Computed properties of Ir3Co5 (Fmm2)

The starting structure is that of Co (P6_3/mmc), with 3/8 of the Co replaced by Ir in one ordered arrangement.

How was it computed?
We optimised the atoms and lattice with plane-wave PBEsol in VASP, keeping the symmetry. For comparison we relaxed it with the machine-learned potential SevenNet-0.

Computing times, on virtual CPUs of a shared server
Method | k-points | One run
PBEsol (VASP) | 9×9×9 | 3.6 min on 4 CPUs
SevenNet-0 | n/a | under 1 s on 1 CPU
One run is the wall time to compute the 8-atom cell from scratch, at fixed geometry with those k-points, plus any analysis of its bands, orbitals and charges, which differs between methods.

The density of states is a broadened average over interpolated bands, and can be 20% or more from the value at the Fermi level itself. The spins were started parallel, and another order may lie lower. The k-mesh alone can make changes of about 3% in the density of states, so its trend here is hardly resolved.

Where are the atoms?
data_Ir3Co5
_symmetry_space_group_name_H-M 'Fmm2'
_symmetry_Int_Tables_number 42
_cell_length_a 5.199
_cell_length_b 8.298
_cell_length_c 8.853
_cell_angle_alpha 90
_cell_angle_beta 90
_cell_angle_gamma 90
loop_
_atom_site_label
_atom_site_fract_x
_atom_site_fract_y
_atom_site_fract_z
Co1 0.2493 0 0.038
Co2 0 0.2518 0.4599
Co3 0 0 0.7948
Ir1 0 0 0.2968
Ir2 0.25 0.25 0.2063

What does the calculation predict?
Property | PBEsol | SevenNet-0
Formation energy (eV/atom) | 0.016 | 0.056
Spin moment per atom (μB) | 1.00 | n/a
Volume per atom (Å³) | 11.94 | 12.23
Bulk modulus (GPa) | n/a | 240
Density of states at E_F (states/eV per atom) | 1.13 | n/a

It has no band gap in PBEsol, and the states at the Fermi level are mainly Co d and Ir d. In Quantum ESPRESSO, PBEsol gives a spin moment per atom of 1.09 μB and a density of states at E_F of 1.03 states/eV per atom.

What is known of its stability?
At 0 K, SevenNet-0 finds no imaginary vibration in a supercell of 64 atoms.